Fe6Pt2PdNi (P4mm)

The starting structure is that of Fe3Ni2 (P4/mmm), with 1/2 of the Ni replaced by Pt and 1/4 of the Ni replaced by Pd in one ordered arrangement.

Method
The DFT code relaxed the cell in PBEsol, with the DFT code's soft PAW datasets, plane waves to 420 eV, Gaussian smearing of 0.1 eV. A copy was also relaxed with the machine-learned potential MACE-MPA-0 and r2SCAN.

Computing times, on virtual CPUs of a shared AMD EPYC server
Method | k-points | One run
PBEsol | 11×11×2 | 2.2 min on 1 CPU
r2SCAN | 11×11×2 | 2 min on 1 CPU
HSEsol | 10×10×2 | 2.6 min on 12 CPUs
HSE06 | 10×10×2 | 82 s on 12 CPUs
MACE-MPA-0 | n/a | under 1 s on 1 CPU
PBEsol+DMFT (w2dynamics) | 16×16×2 | not given
One run is the wall time to compute the 10-atom cell from scratch, at fixed geometry with those k-points, plus any analysis of its bands, orbitals and charges, which differs between methods. DMFT's k-points and times are for primitive cells, which can have fewer atoms, and one run covers its bands and all the iterations of its loop.

The density of states is a broadened average over interpolated bands, and can be 20% or more from the value at the Fermi level itself. Bulk Fe6Pt2PdNi was computed with parallel spins. At its relaxed geometry under PBEsol, the lower of two antiparallel starts ends within 15 meV per magnetic atom, so the true order is left open.

Structure
data_Fe6Pt2PdNi
_symmetry_space_group_name_H-M 'P4mm'
_symmetry_Int_Tables_number 99
_cell_length_a 2.669
_cell_length_b 2.669
_cell_length_c 17.494
_cell_angle_alpha 90
_cell_angle_beta 90
_cell_angle_gamma 90
loop_
_atom_site_label
_atom_site_fract_x
_atom_site_fract_y
_atom_site_fract_z
Fe1 0 0 0.9147
Fe2 0 0 0.0906
Fe3 0 0 0.3038
Fe4 0 0 0.4892
Fe5 0 0 0.7018
Fe6 0.5 0.5 0.0027
Ni1 0.5 0.5 0.3968
Pd1 0.5 0.5 0.5954
Pt1 0.5 0.5 0.1962
Pt2 0.5 0.5 0.8089

Properties
Property | PBEsol | MACE-MPA-0 | r2SCAN
Formation energy (eV/atom) | −0.046 | −0.079 | −0.157
Bulk modulus (GPa) | 213 | 183 | 188
Density of states within 0.4 eV of E_F (states/eV per atom) | 0.93 | n/a | 0.65
Shear modulus (GPa) | 90 | 75 | 52

The hybrid HSE06 in a DFT program disagrees on the formation energy, giving −0.335 eV/atom. The hybrid HSEsol in a DFT program disagrees on the density of states within 0.4 eV of E_F, giving 0.33 states/eV per atom.

Stability
At 0 K, PBEsol finds no imaginary vibration at the zone centre.